Crystal record: Ga6AlN3P4 (R3m)

The starting structure is that of GaP (F-43m), with 1/7 of the Ga replaced by Al and 3/7 of the P replaced by N in one ordered arrangement.

VASP relaxed the cell in r2SCAN, with PBE PAW potentials (N, Al, P, Ga_d), a 520 eV cutoff, Gaussian smearing of 0.1 eV. A copy was also relaxed with PBEsol (VASP) and the machine-learned potential PET-OMat-S.

Computing times, on virtual CPUs of a shared Intel Xeon server
Method | k-points | One run
r2SCAN (VASP) | 9×9×9 | 4 min on 16 CPUs
PBEsol (VASP) | 9×9×9 | 3 min on 8 CPUs
SCAN+rVV10 (VASP) | 9×9×9 | 10 min on 6 CPUs
HSE06 (VASP) | 5×5×5 | 2.9 h on 16 CPUs
PET-OMat-S | n/a | under 1 s on 1 CPU
One run is the wall time to compute the 14-atom cell from scratch, at fixed geometry with those k-points, plus any analysis of its bands, orbitals and charges, which differs between methods.

The formation energy's elemental references include orthorhombic P.

The crystal is trigonal (R3m). Its primitive cell in POSCAR format:
Ga6AlN3P4
1.0
3.5788 0 0
-1.7894 -3.0994 0
0 2.0662 -20.517
N Al P Ga
3 1 4 6
Direct
0.1819 0.3637 0.5456
0.6084 0.2167 0.8251
0.3156 0.6312 0.9468
0.5778 0.1555 0.7333
0.0293 0.0586 0.0878
0.7487 0.4975 0.2462
0.4682 0.9365 0.4047
0.8956 0.7912 0.6869
0.9912 0.9824 0.9736
0.7109 0.4218 0.1327
0.4305 0.861 0.2915
0.1502 0.3004 0.4505
0.8577 0.7155 0.5732
0.2841 0.5681 0.8522

Al has 1 N at 1.88 and 3 P at 2.28 Å.

At 0 K, PET-OMat-S finds no imaginary vibration in a supercell of 56 atoms.

Property | r2SCAN | PBEsol | PET-OMat-S
Formation energy (eV/atom) | −0.381 | −0.299 | −0.284
Volume per atom (Å³) | 16.26 | 16.15 | 16.74
Bulk modulus (GPa) | n/a | n/a | 93

It has no band gap in r2SCAN.